Relaxed structures: Mn3Sn

In Mn3Sn, one Mn atom in 18 was replaced by Er or Lu. All runs used one cell of 24 atoms, in which the atoms and the lattice relaxed.

Lu substituting for Mn in Mn3Sn (P63/mmc), 1 in 18, spin-polarized, relaxed in PBEsol:
24
Lattice="-2.7679 -4.6491 -4.3131 2.7679 -4.6491 4.3131 -5.5137 0 4.2991" pbc="T T T"
Mn -1.544 -5.365 -1.12
Mn -2.762 -3.245 -1.082
Mn -3.981 -5.365 -1.043
Sn -0.096 -6.189 0.999
Mn -1.206 -8.588 1.059
Sn -5.519 -6.193 1.068
Mn -2.763 -5.981 1.051
Mn -7.044 -3.928 1.061
Mn -3.995 -3.928 1.075
Mn -1.551 -3.938 1.091
Mn 0.006 -1.332 1.099
Sn -2.661 -1.54 1.15
Mn -4.062 -5.418 3.123
Mn -5.493 -8.03 3.19
Sn -2.716 -7.812 3.152
Mn -1.399 -5.38 3.167
Sn 0.006 -3.083 3.231
Mn 1.41 -5.38 3.295
Mn -2.778 -3.381 3.259
Sn -5.554 -3.163 3.297
Mn -4.209 -0.769 3.325
Lu -2.751 -5.978 5.381
Mn -4.149 -3.796 5.403
Mn -1.353 -3.796 5.359

Lu substituting for Mn in Mn3Sn (P63/mmc), 1 in 18, spin-polarized, relaxed in r2SCAN (doubtful):
24
Lattice="-2.9407 -5.0309 -4.651 2.9407 -5.0309 4.651 -5.8739 0 4.6462" pbc="T T T"
Mn -1.534 -5.862 -1.185
Mn -2.939 -3.36 -1.164
Mn -4.344 -5.862 -1.143
Sn -0.073 -6.702 1.127
Mn -0.009 -1.622 1.144
Mn -1.421 -9.235 1.162
Sn -5.876 -6.731 1.159
Mn -2.928 -6.653 1.179
Mn -7.383 -4.235 1.166
Mn -4.369 -4.235 1.152
Mn -1.516 -4.204 1.162
Sn -2.864 -1.671 1.196
Sn -2.915 -8.434 3.43
Mn -4.422 -5.861 3.426
Mn -1.446 -5.827 3.446
Mn -5.837 -8.496 3.451
Mn 1.449 -5.827 3.528
Mn -2.974 -3.465 3.518
Sn -5.896 -3.403 3.539
Sn 0.002 -3.337 3.487
Mn -4.389 -0.83 3.543
Lu -2.935 -6.581 5.81
Mn -4.456 -4.154 5.827
Mn -1.414 -4.154 5.793
